Relaxed structures: HfZrTi2Si4

The amount of As in HfZrTi2Si4 was varied, by putting it in place of one Si atom (site 3 of 4) in cells of 32, 16 and 8 atoms. In each cell the atoms and the lattice relaxed.

As substituting for Si (site 3 of 4) in HfZrTi2Si4 (Pm), 6.25% As, relaxed in PBE (VASP):
32
Lattice="-5.1111 0 -6.7383 5.2195 0 -6.8211 5.1653 -7.4634 -0.0414" pbc="T T T"
Hf 0.78 -1.87 -12.356
Ti 3.322 -3.71 -11.379
Si 0.852 -3.738 -10.426
Si 0.85 0 -10.438
Si 4.468 -5.595 -9.978
Si -0.698 -1.869 -9.936
Ti 7.168 -5.575 -9.061
Ti 2 -5.598 -8.992
Ti 2.003 -1.888 -9.019
Zr -0.598 -3.725 -7.978
Zr 4.567 -3.738 -8.02
Zr -0.635 0 -8.001
Si 7.1 -3.731 -7.171
As 1.89 0 -7.176
Si 1.935 -3.732 -7.129
Si -3.241 0 -7.085
Si 3.349 -5.603 -6.459
Si 8.546 -5.54 -6.46
Si -1.816 -1.86 -6.418
Si 3.381 -1.923 -6.419
Hf 0.725 -5.593 -5.577
Hf 5.879 -5.591 -5.614
Hf 0.713 -1.873 -5.572
Ti 3.268 -3.753 -4.599
Ti -1.895 0 -4.568
Ti 3.258 0 -4.622
Si 0.798 -3.725 -3.646
Si 0.798 0 -3.641
Si 4.42 -5.603 -3.178
Si -0.745 -1.86 -3.136
Ti 1.945 -1.866 -2.213
Zr -0.67 0 -1.18

As substituting for Si (site 3 of 4) in HfZrTi2Si4 (Pm), 12.5% As, relaxed in PBE (VASP):
16
Lattice="-5.1673 3.7488 0.0358 5.1673 3.7488 -0.0358 0.0469 -3.7488 -6.7753" pbc="T T T"
Si -1.785 -1.822 -6.377
Si -1.785 1.822 -6.377
Hf 0.722 -1.888 -5.564
Hf 0.722 1.888 -5.564
Ti 3.265 0 -4.613
Ti -1.905 0 -4.548
Si 0.781 0 -3.649
Si 0.79 3.749 -3.645
Si 4.415 1.875 -3.181
Si -0.752 1.874 -3.145
Ti -3.228 1.897 -2.197
Ti 1.94 1.852 -2.233
Zr -0.67 0 -1.189
Zr -0.685 3.749 -1.218
As 1.842 3.749 -0.389
Si -3.293 3.749 -0.316

As substituting for Si (site 3 of 4) in HfZrTi2Si4 (Pm), 25% As, relaxed in PBE (VASP):
8
Lattice="0 -3.7892 0 -5.1624 0 0.0155 0.0197 0 -6.79" pbc="T T T"
Si -1.755 -1.895 -6.345
Hf -4.432 -1.895 -5.538
Ti -1.921 0 -4.565
Si -4.412 0 -3.641
Si -0.761 -1.895 -3.152
Ti -3.244 -1.895 -2.255
Zr -0.711 0 -1.217
As -3.335 0 -0.385
